Crystal record: La5As4Sb (Immm)

The starting structure is a calculated one from the Alexandria database (agm006102481).

Method
r2SCAN: meta-GGA DFT (VASP), gave the structure
PBEsol: plane-wave DFT (VASP), relaxed for itself
PET-OMat-S: machine-learned potential, relaxed for itself

Computing times, on virtual CPUs of a shared Intel Xeon server
Method | k-points | One run
r2SCAN (VASP) | 7×7×7 | 4.4 min on 16 CPUs
PBEsol (VASP) | 7×7×7 | 3 min on 6 CPUs
MS-PBEl (VASP) | 7×7×7 | 7.9 min on 4 CPUs
TPSS (VASP) | 7×7×7 | 15 min on 4 CPUs
PET-OMat-S | n/a | under 1 s on 1 CPU
One run is the wall time to compute the 10-atom cell from scratch, at fixed geometry with those k-points, plus any analysis of its bands, orbitals and charges, which differs between methods.

The density of states is a broadened average over interpolated bands, and can be 20% or more from the value at the Fermi level itself.

Structure
The crystal is orthorhombic (Immm). Its primitive cell in fractional coordinates:
a, b, c = 4.425, 6.284, 11.74 Å; α, β, γ = 105.52°, 100.86°, 90°
As 0.3991 0.8991 0.7982
As 0.6009 0.1009 0.2018
As 0.2025 0.7025 0.4049
As 0.7975 0.2975 0.5951
Sb 0 0.5 0
La 0 0 0
La 0.801 0.801 0.6021
La 0.199 0.199 0.3979
La 0.6063 0.6063 0.2125
La 0.3937 0.3937 0.7875

Properties
Property | Method and value
Formation energy (eV/atom) | r2SCAN gives −1.776, PBEsol gives −1.466, PET-OMat-S gives −1.486
Volume per atom (Å³) | r2SCAN gives 30.85, PBEsol gives 29.50, PET-OMat-S gives 30.79
Bulk modulus (GPa) | PET-OMat-S gives 61
Density of states at E_F (states/eV per atom) | r2SCAN gives 0.05, PBEsol gives 0.14

It has no band gap in r2SCAN, and the states at the Fermi level are mainly La d and As p.

Stability
At 0 K, PET-OMat-S finds no imaginary vibration in a supercell of 80 atoms.